Relaxed structures: SiC

In strained SiC, one C atom in 16 (site 1 of 2) was replaced by B, N or P. All runs used one cell of 32 atoms, in which the atoms and the lattice normal to the strained plane relaxed.

SiC (P63mc), under -1.6% of biaxial strain in the (0001) plane, relaxed in PBEsol (VASP):
{"group": "P6_3mc", "cell": {"a": 3.03, "c": 10.116}, "sites": [["C", "2a", 0, 0, 0.499], ["C", "2b", "1/3", "2/3", 0.7496], ["Si", "2a", 0, 0, 0.3127], ["Si", "2b", "1/3", "2/3", 0.5627]]}

B substituting for C (site 1 of 2) in SiC (P63mc), under -1.6% of biaxial strain in the (0001) plane, 1 in 16, relaxed in PBEsol (VASP):
{"group": "P3m1", "cell": {"a": 6.061, "c": 10.214}, "sites": [["B", "1a", 0, 0, 0.7547], ["C", "1b", "1/3", "2/3", 0.2511], ["C", "1c", "2/3", "1/3", 0.0006], ["C", "1c", "2/3", "1/3", 0.5017], ["C", "3d", 0, 0.5, 0.7512], ["C", "3d", 0.1678, 0.3357, 0.4982], ["C", "3d", 0.1681, 0.3362, 0.0046], ["C", "3d", 0.3338, 0.1669, 0.2507], ["Si", "1a", 0, 0, 0.9438], ["Si", "1b", "1/3", "2/3", 0.4337], ["Si", "1c", "2/3", "1/3", 0.1865], ["Si", "1c", "2/3", "1/3", 0.6871], ["Si", "3d", 0.0013, 0.5006, 0.9381], ["Si", "3d", 0.1673, 0.3347, 0.1882], ["Si", "3d", 0.1696, 0.3391, 0.6822], ["Si", "3d", 0.334, 0.167, 0.4362]]}

N substituting for C (site 1 of 2) in SiC (P63mc), under -1.6% of biaxial strain in the (0001) plane, 1 in 16, relaxed in PBEsol (VASP):
{"group": "P3m1", "cell": {"a": 6.061, "c": 10.084}, "sites": [["C", "1b", "1/3", "2/3", 0.2504], ["C", "1c", "2/3", "1/3", 0.0016], ["C", "1c", "2/3", "1/3", 0.5004], ["C", "3d", 0.1655, 0.3311, 0.5019], ["C", "3d", 0.1663, 0.3326, 0.999], ["C", "3d", 0.3332, 0.1666, 0.2502], ["C", "3d", 0.5011, 0.0021, 0.7513], ["N", "1a", 0, 0, 0.7504], ["Si", "1a", 0, 0, 0.9392], ["Si", "1b", "1/3", "2/3", 0.4397], ["Si", "1c", "2/3", "1/3", 0.188], ["Si", "1c", "2/3", "1/3", 0.6859], ["Si", "3d", 0.1664, 0.3327, 0.1873], ["Si", "3d", 0.17, 0.3399, 0.6861], ["Si", "3d", 0.333, 0.1665, 0.437], ["Si", "3d", 0.5008, 0.0016, 0.9382]]}

P substituting for C (site 1 of 2) in SiC (P63mc), under -1.6% of biaxial strain in the (0001) plane, 1 in 16, relaxed in PBEsol (VASP):
{"group": "P3m1", "cell": {"a": 6.061, "c": 10.297}, "sites": [["C", "1b", "1/3", "2/3", 0.2511], ["C", "1c", "2/3", "1/3", 0.0021], ["C", "1c", "2/3", "1/3", 0.5018], ["C", "3d", 0.1675, 0.3351, 0.4951], ["C", "3d", 0.1694, 0.3387, 0.0064], ["C", "3d", 0.3344, 0.1672, 0.2509], ["C", "3d", 0.5022, 0.0044, 0.7534], ["P", "1a", 0, 0, 0.7505], ["Si", "1a", 0, 0, 0.9612], ["Si", "1b", "1/3", "2/3", 0.4324], ["Si", "1c", "2/3", "1/3", 0.1869], ["Si", "1c", "2/3", "1/3", 0.6872], ["Si", "3d", 0.1677, 0.3354, 0.19], ["Si", "3d", 0.1885, 0.377, 0.6751], ["Si", "3d", 0.3339, 0.1669, 0.4355], ["Si", "3d", 0.5002, 0.0003, 0.9386]]}
